Relaxed structures: ScTl2InCl6

In ScTl2InCl6, every Sc atom was replaced by Y or Lu. Each began in the structure of ScTl2InCl6, and the atoms and the lattice relaxed within its symmetry.

ScTl2InCl6 (R3), relaxed in HSE06 (our DFT code):
{"group": "R3", "cell": {"a": 7.704, "c": 19.225}, "sites": [["Cl", "9b", 0.0392, 0.4298, 0.4422], ["Cl", "9b", 0.098, 0.7102, 0.2918], ["In", "3a", 0, 0, 0.2146], ["Sc", "3a", 0, 0, 0.7053], ["Tl", "3a", 0, 0, 0.4908], ["Tl", "3a", 0, 0, 0.9996]]}

ScTl2InCl6 (R3), relaxed in AM05 (SIESTA):
{"group": "R3", "cell": {"a": 7.614, "c": 19.045}, "sites": [["Cl", "9b", 0.0371, 0.4269, 0.4424], ["Cl", "9b", 0.0942, 0.7056, 0.2907], ["In", "3a", 0, 0, 0.2143], ["Sc", "3a", 0, 0, 0.7053], ["Tl", "3a", 0, 0, 0.0019], ["Tl", "3a", 0, 0, 0.4914]]}

YTl2InCl6 (R3), relaxed in rev-vdW-DF2 (Quantum ESPRESSO) (doubtful: it relaxed to a cell whose proportions differ from the given one's by over 8%):
{"group": "R3", "cell": {"a": 7.936, "c": 17.467}, "sites": [["Cl", "9b", 0.0141, 0.7461, 0.3849], ["Cl", "9b", 0.0811, 0.3587, 0.8788], ["In", "3a", 0, 0, 0.7735], ["Tl", "3a", 0, 0, 0.007], ["Tl", "3a", 0, 0, 0.5265], ["Y", "3a", 0, 0, 0.2897]]}

YTl2InCl6 (R3), relaxed in mBEEF (VASP):
{"group": "R3", "cell": {"a": 7.871, "c": 19.688}, "sites": [["Cl", "9b", 0.0281, 0.4116, 0.4438], ["Cl", "9b", 0.0823, 0.6967, 0.2885], ["In", "3a", 0, 0, 0.2177], ["Tl", "3a", 0, 0, 0.0012], ["Tl", "3a", 0, 0, 0.4906], ["Y", "3a", 0, 0, 0.7061]]}

YTl2InCl6 (R3), relaxed in HSE06 (our DFT code):
{"group": "R3", "cell": {"a": 7.827, "c": 19.91}, "sites": [["Cl", "9b", 0.0254, 0.4126, 0.4422], ["Cl", "9b", 0.0844, 0.6991, 0.2885], ["In", "3a", 0, 0, 0.2156], ["Tl", "3a", 0, 0, 0.0041], ["Tl", "3a", 0, 0, 0.4951], ["Y", "3a", 0, 0, 0.7054]]}

YTl2InCl6 (R3), relaxed in AM05 (SIESTA):
{"group": "R3", "cell": {"a": 7.739, "c": 19.639}, "sites": [["Cl", "9b", 0.0221, 0.4106, 0.443], ["Cl", "9b", 0.0817, 0.6943, 0.2874], ["In", "3a", 0, 0, 0.2153], ["Tl", "3a", 0, 0, 0.0048], ["Tl", "3a", 0, 0, 0.4951], ["Y", "3a", 0, 0, 0.706]]}

LuTl2InCl6 (R3), relaxed in mBEEF (VASP):
{"group": "R3", "cell": {"a": 7.819, "c": 19.565}, "sites": [["Cl", "9b", 0.0339, 0.7535, 0.3768], ["Cl", "9b", 0.0858, 0.3694, 0.8904], ["In", "3a", 0, 0, 0.7822], ["Lu", "3a", 0, 0, 0.296], ["Tl", "3a", 0, 0, 0.5109], ["Tl", "3a", 0, 0, 0.9969]]}

LuTl2InCl6 (R3), relaxed in HSE06 (our DFT code):
{"group": "R3", "cell": {"a": 7.794, "c": 19.739}, "sites": [["Cl", "9b", 0.0356, 0.7549, 0.3772], ["Cl", "9b", 0.0842, 0.3633, 0.8913], ["In", "3a", 0, 0, 0.7846], ["Lu", "3a", 0, 0, 0.2948], ["Tl", "3a", 0, 0, 0.506], ["Tl", "3a", 0, 0, 0.9968]]}

LuTl2InCl6 (R3), relaxed in AM05 (SIESTA):
{"group": "R3", "cell": {"a": 7.702, "c": 19.483}, "sites": [["Cl", "9b", 0.0279, 0.4159, 0.4427], ["Cl", "9b", 0.0854, 0.698, 0.2886], ["In", "3a", 0, 0, 0.2149], ["Lu", "3a", 0, 0, 0.7054], ["Tl", "3a", 0, 0, 0.0043], ["Tl", "3a", 0, 0, 0.4939]]}

LuTl2InCl6 (R3), held on the lattice of ScTl2InCl6, relaxed in PBEsol (our DFT code) (doubtful):
{"group": "R3", "cell": {"a": 7.555, "c": 18.507}, "sites": [["Cl", "9b", 0.026, 0.7461, 0.3804], ["Cl", "9b", 0.0813, 0.3598, 0.8862], ["In", "3a", 0, 0, 0.7849], ["Lu", "3a", 0, 0, 0.294], ["Tl", "3a", 0, 0, 0.5125], ["Tl", "3a", 0, 0, 0.9967]]}

LuTl2InCl6 (R3), held on the lattice of ScTl2InCl6, relaxed in mBEEF (VASP):
{"group": "R3", "cell": {"a": 7.76, "c": 19.037}, "sites": [["Cl", "9b", 0.036, 0.7555, 0.3762], ["Cl", "9b", 0.0844, 0.3645, 0.8868], ["In", "3a", 0, 0, 0.7852], ["Lu", "3a", 0, 0, 0.2918], ["Tl", "3a", 0, 0, 0.0073], ["Tl", "3a", 0, 0, 0.5145]]}

LuTl2InCl6 (R3), held on the lattice of ScTl2InCl6, relaxed in HSE06 (our DFT code):
{"group": "R3", "cell": {"a": 7.704, "c": 19.251}, "sites": [["Cl", "9b", 0.0343, 0.7522, 0.3776], ["Cl", "9b", 0.0834, 0.3615, 0.8885], ["In", "3a", 0, 0, 0.7854], ["Lu", "3a", 0, 0, 0.294], ["Tl", "3a", 0, 0, 0.5101], ["Tl", "3a", 0, 0, 0.9996]]}

LuTl2InCl6 (R3), held on the lattice of ScTl2InCl6, relaxed in AM05 (SIESTA):
{"group": "R3", "cell": {"a": 7.615, "c": 19.049}, "sites": [["Cl", "9b", 0.03, 0.7499, 0.3788], ["Cl", "9b", 0.0823, 0.3598, 0.8883], ["In", "3a", 0, 0, 0.7851], ["Lu", "3a", 0, 0, 0.2941], ["Tl", "3a", 0, 0, 0.5099], ["Tl", "3a", 0, 0, 0.9974]]}
